Relaxed structures: La2CoO4

Biaxial strain was applied to La2CoO4 in the (110) plane. Positive strain is tensile. Indices refer to the conventional cell of the ordered crystal (I4/mmm). The atoms and the rest of the lattice relaxed, so that the only stress is the imposed one.

La2CoO4 (I4/mmm), -2% biaxial strain in the (110) plane, spin-polarized, relaxed in PBE (VASP):
{"group": "Fmmm", "cell": {"a": 5.298, "b": 5.528, "c": 12.579}, "sites": [["Co", "4a", 0, 0, 0], ["La", "8i", 0, 0, 0.363], ["O", "8e", 0.25, 0.25, 0], ["O", "8i", 0, 0, 0.1787]]}

La2CoO4 (I4/mmm), -1% biaxial strain in the (110) plane, spin-polarized, relaxed in PBE (VASP):
{"group": "Fmmm", "cell": {"a": 5.352, "b": 5.465, "c": 12.707}, "sites": [["Co", "4a", 0, 0, 0], ["La", "8i", 0, 0, 0.3629], ["O", "8e", 0.25, 0.25, 0], ["O", "8i", 0, 0, 0.1792]]}

La2CoO4 (I4/mmm), +1% biaxial strain in the (110) plane, spin-polarized, relaxed in PBE (VASP):
{"group": "Fmmm", "cell": {"a": 5.351, "b": 5.46, "c": 12.964}, "sites": [["Co", "4a", 0, 0, 0], ["La", "8i", 0, 0, 0.3628], ["O", "8e", 0.25, 0.25, 0], ["O", "8i", 0, 0, 0.1801]]}

La2CoO4 (I4/mmm), +2% biaxial strain in the (110) plane, spin-polarized, relaxed in PBE (VASP):
{"group": "Fmmm", "cell": {"a": 5.299, "b": 5.514, "c": 13.092}, "sites": [["Co", "4a", 0, 0, 0], ["La", "8i", 0, 0, 0.3628], ["O", "8e", 0.25, 0.25, 0], ["O", "8i", 0, 0, 0.1804]]}

La2CoO4 (I4/mmm), +2% biaxial strain in the (110) plane, other dimensions held, spin-polarized, relaxed in PBE (VASP):
{"group": "Fmmm", "cell": {"a": 5.406, "b": 5.514, "c": 13.092}, "sites": [["Co", "4a", 0, 0, 0], ["La", "8i", 0, 0, 0.3626], ["O", "8e", 0.25, 0.25, 0], ["O", "8i", 0, 0, 0.1815]]}
